Relaxed structures: Si3N4

In Si3N4, one Si atom in 12 was replaced by Al or Ga. All runs used one cell of 28 atoms, in which the atoms and the lattice relaxed.

Al substituting for Si in Si3N4 (P63/m), 1 in 12, spin-polarized, relaxed in LDA (VASP):
28
Lattice="0 0 -5.8205 3.8154 -6.6363 0 -3.795 -6.6245 0" pbc="T T T"
N -1.403 -6.786 -5.159
N -1.009 -11.071 -5.092
N 2.454 -8.612 -5.105
Si 1.38 -5.477 -5.094
Si -1.595 -5.102 -5.112
N 0.003 -4.428 -5.112
Si 0.218 -2.706 -5.092
Si -0.177 -10.585 -3.638
N 0.088 -8.897 -3.638
Si 1.635 -8.173 -3.638
Al -1.363 -7.773 -3.638
N 1.417 -6.435 -3.638
N -2.414 -4.672 -3.638
N 0.975 -2.256 -3.638
N -1.009 -11.071 -2.184
N 2.454 -8.612 -2.17
Si 1.38 -5.477 -2.181
Si -1.595 -5.102 -2.164
N 0.003 -4.428 -2.164
Si 0.218 -2.706 -2.183
N -1.403 -6.786 -2.117
Si -0.212 -10.55 -0.728
N -0.005 -8.819 -0.728
Si 1.609 -8.157 -0.728
Si -1.399 -7.751 -0.728
N 1.432 -6.429 -0.728
N -2.428 -4.567 -0.728
N 1.035 -2.219 -0.728

Ga substituting for Si in Si3N4 (P63/m), 1 in 12, spin-polarized, relaxed in LDA (VASP):
28
Lattice="0 0 -5.8302 3.8153 -6.6481 0 -3.8064 -6.6429 0" pbc="T T T"
N -1.422 -6.786 -5.194
N -1.019 -11.096 -5.1
N 2.451 -8.628 -5.118
Si 1.381 -5.488 -5.104
Si -1.602 -5.103 -5.124
N 0 -4.442 -5.125
Si 0.21 -2.721 -5.108
Si -0.183 -10.62 -3.644
N 0.108 -8.936 -3.644
Si 1.644 -8.186 -3.644
Ga -1.373 -7.788 -3.644
N 1.42 -6.447 -3.644
N -2.418 -4.691 -3.644
N 0.953 -2.291 -3.644
N -1.019 -11.096 -2.187
N 2.451 -8.628 -2.169
Si 1.381 -5.488 -2.184
Si -1.602 -5.103 -2.163
N 0 -4.442 -2.163
Si 0.21 -2.721 -2.18
N -1.422 -6.786 -2.094
Si -0.224 -10.568 -0.729
N -0.017 -8.834 -0.729
Si 1.6 -8.171 -0.729
Si -1.417 -7.777 -0.729
N 1.435 -6.441 -0.729
N -2.434 -4.561 -0.729
N 1.035 -2.233 -0.729
